Crystal record: FeCo2InN (P4/mmm)

The starting structure is a calculated one from the Alexandria database (agm001614564).

The geometry is from PBEsol (our DFT code, 420 eV cutoff) under symmetry constraints. Values from the hybrid HSE06 (our DFT code), the machine-learned potential PET-OMat-S and r2SCAN (our DFT code) follow a separate relaxation.

Computing times, on virtual CPUs of a shared AMD EPYC server
Method | k-points | One run
PBEsol (our DFT code) | 9×9×9 | 35 s on 1 CPU
r2SCAN (our DFT code) | 9×9×9 | 27 s on 1 CPU
OFR2 (VASP) | 9×9×9 | not given
rMGGAC (VASP) | 9×9×9 | not given
HSE06 (our DFT code) | 7×7×7 | 39 s on 4 CPUs
PET-OMat-S | n/a | under 1 s on 1 CPU
PBEsol+DMFT (w2dynamics) | 14×14×14 | not given
One run is the wall time to compute the 5-atom cell from scratch, at fixed geometry with those k-points, plus any analysis of its bands, orbitals and charges, which differs between methods. DMFT's k-points and times are for primitive cells, which can have fewer atoms, and one run covers its bands and all the iterations of its loop.

HSE06 tends to make a metal's bands too wide and its moments too large, so a GGA is often nearer to measurement. The density of states is a broadened average over interpolated bands, and can be 20% or more from the value at the Fermi level itself. Bulk FeCo2InN was computed with parallel spins. At its relaxed geometry under PBEsol, the lower of two antiparallel starts ends within 15 meV per magnetic atom, so the true order is left open.

The crystal is tetragonal (P4/mmm). Its primitive cell in extended XYZ format, in Å:
5
Lattice="3.7971 0 0 0 3.7971 0 0 0 3.8077" pbc="T T T"
N 0 0 1.904
Fe 0 0 0
Co 0 1.899 1.904
Co 1.899 0 1.904
In 1.899 1.899 0

Property | PBEsol | HSE06 | PET-OMat-S | r2SCAN
Formation energy (eV/atom) | −0.130 | n/a | −0.068 | n/a
Spin moment per atom (μB) | 0.62 | 0.88 | n/a | 0.87
Volume per atom (Å³) | 10.98 | n/a | 11.44 | n/a
Bulk modulus (GPa) | 201 | n/a | 143 | n/a
Density of states at E_F (states/eV per atom) | 1.04 | 0.17 | n/a | 0.31
Shear modulus (GPa) | 95 | n/a | 87 | n/a

It has no band gap in PBEsol, and the states at the Fermi level are mainly Co d and Fe d. It has none in HSE06 either. Local-orbital LDA in the program CP2K has no result, as it didn't converge within the allowed steps. The hybrid HSE06 in the program VASP has no result, as it failed a test of convergence. Dynamical mean-field theory (PBEsol+DMFT in w2dynamics; U = 8.1 eV and J = 0.88 eV on Co d; U = 7.2 eV and J = 0.82 eV on Fe d; a static U of 6 eV on N p) describes the paramagnet at 600 K. Such results depend on U and J, and some true Mott insulators stay metals. The paramagnet is a metal whose quasiparticles are damped, so its mass enhancement is rough. It has a mass enhancement of 2.7 and unscreened d moments of up to 1.5 μB.

At 0 K, PBEsol finds no imaginary vibration at the zone centre.